Monoclinic MgMnW2O8 from first principles

The starting structure is that of MgMoO4 (C2/m), with the Mg on one of its sites replaced by Mn, and Mo replaced by W.

VASP relaxed the atoms and the lattice in PBE+U, with PBE PAW potentials (O, Mg, Mn_pv, W_sv), a 520 eV cutoff, Gaussian smearing of 0.05 eV, U = 3.9 eV on Mn d, U = 6.2 eV on W d and 3×3×3 k-points along the computed cell's own vectors. r2SCAN was run once at that geometry, with no U, from the same starting spins. The spins are collinear and spin–orbit coupling is left out, so no moment has an orbital part. An atom's moment is the part within a sphere round it, so the atoms' moments needn't add up to the cell's. In a test, such moments on V to Ni lay typically 0.2 to 0.4 μB from measured ordered moments. In a test, a search of spin orders like the one below ended with antiparallel spins for three in four known antiferromagnets, and with parallel ones for seven in eight ferromagnets.

Computing times, on virtual CPUs of a shared Intel Xeon server
Method | k-points | Work | Runs | Total CPU time
PBE+U (VASP) | 3×3×3 | 1 cell of 24 atoms, relaxed | 3 | 42 min
r2SCAN (VASP) | 3×3×3 | 1 cell of 24 atoms, fixed geometry | 1 | 32 min
A total includes any relaxation, mostly from another method's geometry, and further runs for band edges, spin states, other properties or references, whose cells and meshes can differ.

The PBE+U formation energy is against the pure elements, each relaxed by the same method but with no U on Mn or W. It includes the fitted corrections of Wang et al. (2021) that the Materials Project uses: −0.687 eV for each O, −1.668 eV for each Mn and −4.438 eV for each W. In a test on known compounds, such values lay typically 0.05 eV per atom from measured enthalpies, and over 0.18 in one case of ten. It doesn't show whether the crystal is stable against other compounds.

Net spin moment of the 24-atom cell: PBE+U gives 10.00 μB, r2SCAN gives 9.99 μB
Formation energy: PBE+U gives −2.313 eV/atom
Volume: PBE+U gives 14.76 Å³ per atom

In PBE+U the state given has parallel spins, and a gap at the computed k-points. Its spins started with sizes of 5 μB on Mn and 0.6 μB on W. The crystal was first relaxed from a start with parallel spins, and one other pattern of signs was then tried at that geometry. The first state is the one given. The other had antiparallel spins that cancel, and lay within 1 meV per atom of Mn of it, above or below. So small a difference leaves the true order open. The relaxation kept the symmetry of the atoms and their starting spins. Any distortions of under 0.02 Å were then averaged out.

The crystal is monoclinic, C2/m (No. 12), with a = 10.526 Å, b = 9.687 Å, c = 7.252 Å, β = 106.7°. These and the sites are of the conventional cell, and the computed one has 24 atoms.

Element | Site | Position | Spin moment in PBE+U (μB) | Spin moment in r2SCAN (μB)
O | 4i | 0.3010, 0, 0.3581 | 0.00 | 0.01
O | 8j | 0.1352, 0.1532, 0.0322 | 0.00 | 0.02
O | 4i | 0.6436, 0, 0.0427 | 0.02 | 0.03
O | 8j | 0.0443, 0.3486, 0.3096 | 0.01 | 0.01
O | 8j | 0.1420, 0.1433, 0.6086 | 0.00 | 0.01
Mg | 4i | 0.2954, 0, 0.6381 | 0.00 | 0.00
Mn | 4g | 0, 0.3174, 0 | 4.61 | 4.53
W | 4i | 0.2319, 0, 0.0987 | 0.08 | 0.08
W | 4h | 0, 0.2489, 1/2 | 0.04 | 0.04